Relaxed structures: TiAlRu2

One point defect at a time was put into TiAlRu2: Ti vacancy; Al vacancy. The perfect cell has 32 atoms. Its lattice was held, and the atoms relaxed.

A neutral Ti vacancy in TiAlRu2 (Fm-3m), 32-atom cell, relaxed in PBEsol (VASP):
{"group": "Fm-3m", "cell": {"a": 12.048}, "sites": [["Al", "8c", 0.25, 0.25, 0.25], ["Al", "24e", 0, 0, 0.249], ["Ru", "32f", 0.1219, 0.1219, 0.3781], ["Ru", "32f", 0.1247, 0.1247, 0.1247], ["Ti", "4a", 0, 0, 0], ["Ti", "24d", 0, 0.25, 0.25]]}

A neutral Al vacancy in TiAlRu2 (Fm-3m), 32-atom cell, relaxed in PBEsol (VASP):
{"group": "Fm-3m", "cell": {"a": 12.048}, "sites": [["Al", "4b", 0, 0, 0.5], ["Al", "24d", 0, 0.25, 0.25], ["Ru", "32f", 0.1241, 0.1241, 0.1241], ["Ru", "32f", 0.1251, 0.1251, 0.3749], ["Ti", "8c", 0.25, 0.25, 0.25], ["Ti", "24e", 0, 0, 0.2495]]}
